Relaxed structures: YbMn2SbBi

A uniaxial stress strained YbMn2SbBi along [0001]. Positive strain is tensile. The atoms and the rest of the lattice relaxed, so that the only stress is the imposed one.

YbMn2SbBi (P3m1), -0.8% uniaxial strain along [0001], spin-polarized, relaxed in PBEsol (VASP):
{"group": "P3m1", "cell": {"a": 4.404, "c": 7.281}, "sites": [["Bi", "1b", "1/3", "2/3", 0.7525], ["Mn", "1a", 0, 0, 0.6072], ["Mn", "1b", "1/3", "2/3", 0.3827], ["Sb", "1a", 0, 0, 0.2521], ["Yb", "1c", "2/3", "1/3", 0.0055]]}

YbMn2SbBi (P3m1), +0.8% uniaxial strain along [0001], spin-polarized, relaxed in PBEsol (VASP):
{"group": "P3m1", "cell": {"a": 4.379, "c": 7.399}, "sites": [["Bi", "1b", "1/3", "2/3", 0.7513], ["Mn", "1a", 0, 0, 0.603], ["Mn", "1b", "1/3", "2/3", 0.3868], ["Sb", "1a", 0, 0, 0.2531], ["Yb", "1c", "2/3", "1/3", 0.0058]]}

YbMn2SbBi (P3m1), +1.6% uniaxial strain along [0001], spin-polarized, relaxed in PBEsol (VASP):
{"group": "P3m1", "cell": {"a": 4.367, "c": 7.457}, "sites": [["Bi", "1b", "1/3", "2/3", 0.7507], ["Mn", "1a", 0, 0, 0.6011], ["Mn", "1b", "1/3", "2/3", 0.3887], ["Sb", "1a", 0, 0, 0.2536], ["Yb", "1c", "2/3", "1/3", 0.0059]]}

YbMn2SbBi (P3m1), +1.6% uniaxial strain along [0001], other dimensions held, spin-polarized, relaxed in PBEsol (VASP):
{"group": "P3m1", "cell": {"a": 4.391, "c": 7.457}, "sites": [["Bi", "1b", "1/3", "2/3", 0.7504], ["Mn", "1a", 0, 0, 0.6022], ["Mn", "1b", "1/3", "2/3", 0.3876], ["Sb", "1a", 0, 0, 0.2539], ["Yb", "1c", "2/3", "1/3", 0.0059]]}
